Computed properties of ScNbAs (P4/nmm)

The starting structure is a calculated one from the Alexandria database (agm005688909).

Method
The geometry is from r2SCAN (our DFT code, 500 eV cutoff) under symmetry constraints. Values from PBEsol (our DFT code) follow a separate relaxation.

Computing times, on virtual CPUs of a shared AMD EPYC server
Method | k-points | One run
r2SCAN (our DFT code) | 10×10×5 | 53 s on 1 CPU
PBEsol (our DFT code) | 10×10×5 | 28 s on 1 CPU
MS-PBEl (VASP) | 10×10×5 | not given
r2SCAN (our DFT code, second run) | 10×10×5 | 36 s on 1 CPU
HSE06 (our DFT code) | 8×8×4 | 1.8 min on 4 CPUs
RPA@r2SCAN (VASP) | n/a | not given
PBEsol+DMFT (w2dynamics) | 12×12×6 | not given
One run is the wall time to compute the 6-atom cell from scratch, at fixed geometry with those k-points, plus any analysis of its bands, orbitals and charges, which differs between methods. The RPA's time for a cell covers about twenty starts of its program, on the primitive cell and several k-meshes, which count as one run. DMFT's k-points and times are for primitive cells, which can have fewer atoms, and one run covers its bands and all the iterations of its loop.

The plasma energy is the unscreened one, from the bands' slopes on the Fermi surface, which was sampled on a fine grid of its own, and not on the k-mesh. It is not the plasmon's energy, which is shifted by transitions between bands. Among metals that have been measured, Drude fits to optical data mostly come within 10% of such values for simple and noble metals. They are up to about 40% lower for transition metals and their compounds, and lower still for strongly correlated ones. The mean over directions is a root mean square, and can be far from the value in any one direction: here the values in the basal plane and along c differ by a factor of up to 1.6. The product ρλ of resistivity and mean free path follows from the Fermi surface alone, which was sampled on a fine grid of its own, and not on the k-mesh. It assumes one mean free path λ for all electrons, and gives neither ρ nor λ by itself. The smaller it is, the less resistivity a thin film's or wire's surfaces add. As a guide to real films it is rough: among metals that have been measured, fits to resistivity against thickness match it for some, and are larger for most, at times tenfold. The mean over directions is a harmonic one, and can be far from the value in any one direction: here the values in the basal plane and along c differ by a factor of up to 2.1.

Structure
The crystal is tetragonal (P4/nmm). Its primitive cell in extended XYZ format, in Å:
6
Lattice="3.856 0 0 0 3.856 0 0 0 7.4512" pbc="T T T"
Sc 1.928 0 2.689
Sc 0 1.928 4.762
As 1.928 0 5.472
As 0 1.928 1.979
Nb 0 0 0
Nb 1.928 1.928 0

Properties
Method | Formation energy (eV/atom) | Volume per atom (Å³) | Drude plasma energy (mean over directions), in eV | Resistivity times mean free path, ρλ (mean over directions), in 10⁻¹⁶ Ω m²
r2SCAN | −0.992 | 18.47 | 3.82 | 17.2
PBEsol | −0.923 | 17.97 | 3.80 | 16.5

It has no band gap in r2SCAN, and the states at the Fermi level are mainly Sc d and Nb d. It has none in HSE06 either. Dynamical mean-field theory (PBEsol+DMFT in w2dynamics; U = 3 eV and J = 0.48 eV on Nb d; a static U of 2 eV on As p) describes the paramagnet at 600 K. Such results depend on U and J, and some true Mott insulators stay metals. The paramagnet is a Fermi liquid. It has a mass enhancement of 1.0 and no large unscreened d moment.

Stability
At 0 K, the machine-learned potential PET-OMAD-S finds it unstable against strain. The RPA's numerical error is about 5 meV per atom in a crystal with a clear gap and 15 in one without, or at times three times that, so it doesn't resolve smaller differences. In RPA@r2SCAN (VASP), at the r2SCAN geometry, this crystal's formation energy from the elements is −0.927 eV/atom.